Relaxed structures: GeSiCSn

One point defect at a time was put into GeSiCSn: C vacancy; Sn-on-Si antisite; Si-on-Sn antisite. The perfect cell has 32 atoms. Its lattice was held, and the atoms relaxed.

GeSiCSn (P63mc), relaxed in r2SCAN (VASP):
{"group": "P6_3mc", "cell": {"a": 3.718, "c": 12.349}, "sites": [["C", "2b", "1/3", "2/3", 0.2628], ["Ge", "2a", 0, 0, 0.4917], ["Si", "2b", "1/3", "2/3", 0.4173], ["Sn", "2a", 0, 0, 0.2042]]}

GeSiCSn (P63mc), relaxed in PBEsol (VASP):
{"group": "P6_3mc", "cell": {"a": 3.707, "c": 12.33}, "sites": [["C", "2b", "1/3", "2/3", 0.7378], ["Ge", "2a", 0, 0, 0.0078], ["Si", "2b", "1/3", "2/3", 0.5831], ["Sn", "2a", 0, 0, 0.2954]]}

A neutral C vacancy in GeSiCSn (P63mc), 32-atom cell, relaxed in r2SCAN (VASP):
{"group": "P3m1", "cell": {"a": 7.435, "c": 12.349}, "sites": [["C", "1b", "1/3", "2/3", 0.2613], ["C", "3d", 0.3325, 0.1662, 0.2649], ["C", "3d", 0.5009, 0.0017, 0.7658], ["Ge", "1c", "2/3", "1/3", 0.4931], ["Ge", "1c", "2/3", "1/3", 0.9946], ["Ge", "3d", 0.1585, 0.317, 0.9874], ["Ge", "3d", 0.1674, 0.3347, 0.4951], ["Si", "1a", 0, 0, 0.8691], ["Si", "1b", "1/3", "2/3", 0.4163], ["Si", "3d", 0.3322, 0.1661, 0.4194], ["Si", "3d", 0.5003, 0.0006, 0.9186], ["Sn", "1c", "2/3", "1/3", 0.2073], ["Sn", "1c", "2/3", "1/3", 0.7056], ["Sn", "3d", 0.1651, 0.3303, 0.2039], ["Sn", "3d", 0.1681, 0.3362, 0.7111]]}

A neutral C vacancy in GeSiCSn (P63mc), 32-atom cell, relaxed in PBEsol (VASP):
{"group": "P3m1", "cell": {"a": 7.415, "c": 12.33}, "sites": [["C", "1b", "1/3", "2/3", 0.2609], ["C", "3d", 0.3324, 0.1662, 0.2645], ["C", "3d", 0.5008, 0.0017, 0.7654], ["Ge", "1c", "2/3", "1/3", 0.494], ["Ge", "1c", "2/3", "1/3", 0.9953], ["Ge", "3d", 0.1559, 0.3118, 0.9876], ["Ge", "3d", 0.1673, 0.3347, 0.4964], ["Si", "1a", 0, 0, 0.8618], ["Si", "1b", "1/3", "2/3", 0.4161], ["Si", "3d", 0.0003, 0.5001, 0.9187], ["Si", "3d", 0.332, 0.166, 0.4191], ["Sn", "1c", "2/3", "1/3", 0.2077], ["Sn", "1c", "2/3", "1/3", 0.7065], ["Sn", "3d", 0.1652, 0.3303, 0.2041], ["Sn", "3d", 0.1676, 0.3353, 0.712]]}

A neutral Sn-on-Si antisite in GeSiCSn (P63mc), 32-atom cell, relaxed in r2SCAN (VASP):
{"group": "P3m1", "cell": {"a": 7.435, "c": 12.349}, "sites": [["C", "1a", 0, 0, 0.7466], ["C", "1b", "1/3", "2/3", 0.265], ["C", "3d", 0.0004, 0.5002, 0.7622], ["C", "3d", 0.3337, 0.1669, 0.2629], ["Ge", "1c", "2/3", "1/3", 0.4918], ["Ge", "1c", "2/3", "1/3", 0.9916], ["Ge", "3d", 0.1673, 0.3347, 0.4903], ["Ge", "3d", 0.1786, 0.3572, 0.9978], ["Si", "1b", "1/3", "2/3", 0.4175], ["Si", "3d", 0.3337, 0.1668, 0.4175], ["Si", "3d", 0.5004, 0.0007, 0.916], ["Sn", "1a", 0, 0, 0.9226], ["Sn", "1c", "2/3", "1/3", 0.2044], ["Sn", "1c", "2/3", "1/3", 0.7041], ["Sn", "3d", 0.1674, 0.3348, 0.7008], ["Sn", "3d", 0.1678, 0.3356, 0.2073]]}

A neutral Sn-on-Si antisite in GeSiCSn (P63mc), 32-atom cell, relaxed in PBEsol (VASP):
{"group": "P3m1", "cell": {"a": 7.415, "c": 12.33}, "sites": [["C", "1b", "1/3", "2/3", 0.7467], ["C", "1c", "2/3", "1/3", 0.2647], ["C", "3d", 0.1664, 0.3328, 0.2623], ["C", "3d", 0.3336, 0.1668, 0.7612], ["Ge", "1a", 0, 0, 0.4922], ["Ge", "1a", 0, 0, 0.9923], ["Ge", "3d", 0.5005, 0.001, 0.4908], ["Ge", "3d", 0.5127, 0.0254, 0.9987], ["Si", "1c", "2/3", "1/3", 0.4176], ["Si", "3d", 0.1665, 0.3329, 0.4172], ["Si", "3d", 0.3318, 0.1659, 0.9149], ["Sn", "1a", 0, 0, 0.205], ["Sn", "1a", 0, 0, 0.7041], ["Sn", "1b", "1/3", "2/3", 0.9224], ["Sn", "3d", 0.5007, 0.0014, 0.7011], ["Sn", "3d", 0.5011, 0.0022, 0.2082]]}

A neutral Si-on-Sn antisite in GeSiCSn (P63mc), 32-atom cell, relaxed in r2SCAN (VASP):
{"group": "P3m1", "cell": {"a": 7.435, "c": 12.349}, "sites": [["C", "1a", 0, 0, 0.2625], ["C", "1c", "2/3", "1/3", 0.7621], ["C", "3d", 0.0015, 0.5007, 0.265], ["C", "3d", 0.1824, 0.3647, 0.7584], ["Ge", "1b", "1/3", "2/3", 0.5068], ["Ge", "1b", "1/3", "2/3", 0.9951], ["Ge", "3d", 0.331, 0.1655, 0.9883], ["Ge", "3d", 0.3335, 0.1667, 0.4911], ["Si", "1a", 0, 0, 0.4168], ["Si", "1b", "1/3", "2/3", 0.7096], ["Si", "1c", "2/3", "1/3", 0.9166], ["Si", "3d", 0.0046, 0.5023, 0.4202], ["Si", "3d", 0.1702, 0.3405, 0.9138], ["Sn", "1b", "1/3", "2/3", 0.2063], ["Sn", "3d", 0.3331, 0.1666, 0.2041], ["Sn", "3d", 0.3371, 0.1685, 0.703]]}

A neutral Si-on-Sn antisite in GeSiCSn (P63mc), 32-atom cell, relaxed in PBEsol (VASP):
{"group": "P3m1", "cell": {"a": 7.415, "c": 12.33}, "sites": [["C", "1b", "1/3", "2/3", 0.7617], ["C", "1c", "2/3", "1/3", 0.262], ["C", "3d", 0.166, 0.332, 0.2644], ["C", "3d", 0.3014, 0.1507, 0.7576], ["Ge", "1a", 0, 0, 0.5079], ["Ge", "1a", 0, 0, 0.9956], ["Ge", "3d", 0.0004, 0.5002, 0.4918], ["Ge", "3d", 0.5015, 0.003, 0.9888], ["Si", "1a", 0, 0, 0.7104], ["Si", "1b", "1/3", "2/3", 0.9163], ["Si", "1c", "2/3", "1/3", 0.4165], ["Si", "3d", 0.1641, 0.3281, 0.4198], ["Si", "3d", 0.3259, 0.1629, 0.913], ["Sn", "1a", 0, 0, 0.2066], ["Sn", "3d", 0.0032, 0.5016, 0.7038], ["Sn", "3d", 0.5001, 0.0002, 0.2044]]}
